Relaxed structures: Ba3ZnP2S

Hydrostatic pressure was applied to Ba3ZnP2S. The atoms and the lattice relaxed at each pressure.

Ba3ZnP2S (P4/mmm), at 0.5 GPa, relaxed in PBE (GPAW):
{"group": "P4/mmm", "cell": {"a": 4.642, "c": 10.877}, "sites": [["Ba", "1d", 0.5, 0.5, 0.5], ["Ba", "2g", 0, 0, 0.2145], ["P", "2h", 0.5, 0.5, 0.2036], ["S", "1b", 0, 0, 0.5], ["Zn", "1c", 0.5, 0.5, 0]]}

Ba3ZnP2S (P4/mmm), at 1 GPa, relaxed in PBE (GPAW):
{"group": "P4/mmm", "cell": {"a": 4.621, "c": 10.832}, "sites": [["Ba", "1d", 0.5, 0.5, 0.5], ["Ba", "2g", 0, 0, 0.2138], ["P", "2h", 0.5, 0.5, 0.204], ["S", "1b", 0, 0, 0.5], ["Zn", "1c", 0.5, 0.5, 0]]}

Ba3ZnP2S (P4/mmm), at 1.5 GPa, relaxed in PBE (GPAW):
{"group": "P4/mmm", "cell": {"a": 4.601, "c": 10.788}, "sites": [["Ba", "1d", 0.5, 0.5, 0.5], ["Ba", "2g", 0, 0, 0.2132], ["P", "2h", 0.5, 0.5, 0.2043], ["S", "1b", 0, 0, 0.5], ["Zn", "1c", 0.5, 0.5, 0]]}
